Orthorhombic RuPtNi6 from first principles

RuPtNi6 was derived from FePtNi6 (Pmm2; itself made from Ni3Fe by substitution) by replacing Fe by Ru.

Structure relaxed by PBEsol in our DFT code. Also run on that structure: r2SCAN (our DFT code) and LDA (VASP). Relaxed separately: the machine-learned potential PET-OMat-S.

Computing times, on virtual CPUs of a shared Intel Xeon (Granite Rapids) server
Method | k-points | One run
PBEsol (our DFT code) | 9×7×8 | 87 s on 8 CPUs
LDA (VASP) | 9×7×8 | not given
r2SCAN (our DFT code) | 9×7×8 | 3.1 min on 4 CPUs
PET-OMat-S | n/a | under 1 s on 1 CPU
One run is the wall time to compute the 8-atom cell from scratch, at fixed geometry with those k-points, plus any analysis of its bands, orbitals and charges, which differs between methods.

The density of states is a broadened average over interpolated bands, and can be 20% or more from the value at the Fermi level itself. The spins were started parallel, and another order may lie lower.

Property | Method and value
Formation energy (eV/atom) | PBEsol gives 0.046, PET-OMat-S gives 0.039
Spin moment per atom (μB) | PBEsol gives 0.58, r2SCAN gives 0.84, LDA gives 0.39
Volume per atom (Å³) | PBEsol gives 11.44, PET-OMat-S gives 11.87
Bulk modulus (GPa) | PET-OMat-S gives 198
Density of states at E_F (states/eV per atom) | PBEsol gives 1.63, r2SCAN gives 1.18, LDA gives 1.89

It has no band gap in PBEsol, and the states at the Fermi level are mainly Ni d.

At 0 K, PET-OMat-S finds no imaginary vibration in a supercell of 64 atoms. In PBEsol it is unstable against its elements.

The crystal is orthorhombic (Pmm2). Its primitive cell in fractional coordinates:
a, b, c = 4.129, 5.052, 4.388 Å; α, β, γ = 90°, 90°, 90°
Ru 0 0.5 0.8371
Ni 0 0 0.824
Ni 0.5 0.5 0.1687
Ni 0.5 0.2545 0.6636
Ni 0 0.7447 0.3395
Ni 0 0.2553 0.3395
Ni 0.5 0.7455 0.6636
Pt 0.5 0 0.1639